Crystal record: YLuGe2O7 (C2)

The starting structure is that of Y2Si2O7 (C2/m), with Si replaced by Ge and half of the Y replaced by Lu in one ordered arrangement.

VASP relaxed the cell in r2SCAN, with PBE PAW potentials (O, Ge_d, Y_sv, Lu), a 520 eV cutoff, Gaussian smearing of 0.02 eV. That geometry also served for the hybrid HSE06@PBE (GPAW). A copy was also relaxed with PBEsol (VASP).

Computing times, on virtual CPUs of a shared Intel Xeon server
Method | k-points | One run
r2SCAN (VASP) | 5×5×5 | not given
PBEsol (VASP) | 5×5×5 | not given
mBJ (VASP) | 5×5×5 | not given
HSE06@PBE (GPAW) | 3×3×3 | 4.1 min on 4 CPUs
One run is the wall time to compute the 11-atom cell from scratch, at fixed geometry with those k-points, plus any analysis of its bands, orbitals and charges, which differs between methods.

The crystal is monoclinic (C2). Its primitive cell in POSCAR format:
YLuGe2O7
1.0
3.4741 -4.535 -0.0212
3.4741 4.535 -0.0212
-1.0092 0 4.8442
O Ge Y Lu
7 2 1 1
Direct
0.092 0.4057 0.2111
0.5943 0.908 0.7889
0.9319 0.6099 0.7856
0.3901 0.0681 0.2144
0.967 0.033 0.5
0.4035 0.3924 0.7256
0.6076 0.5965 0.2744
0.7724 0.7718 0.5895
0.2282 0.2276 0.4105
0.7004 0.2996 0
0.3125 0.6875 0

Method | Band gap (eV) | Formation energy (eV/atom) | Volume per atom (Å³) | Harmonic-mean electron mass (m_e)
r2SCAN | 4.49 | −2.862 | 13.86 | 0.429
HSE06@PBE | 5.84 | n/a | n/a | n/a
PBEsol | 3.81 | −2.692 | 13.74 | 0.419

In r2SCAN the gap is direct; the valence edge is mainly O p; the conduction edge is mainly O s and Ge s. mBJ in the program VASP disagrees on the harmonic-mean electron mass, giving 0.556 m_e.

At 0 K, the machine-learned potential SevenNet-l3i5 finds no imaginary vibration in a supercell of 22 atoms.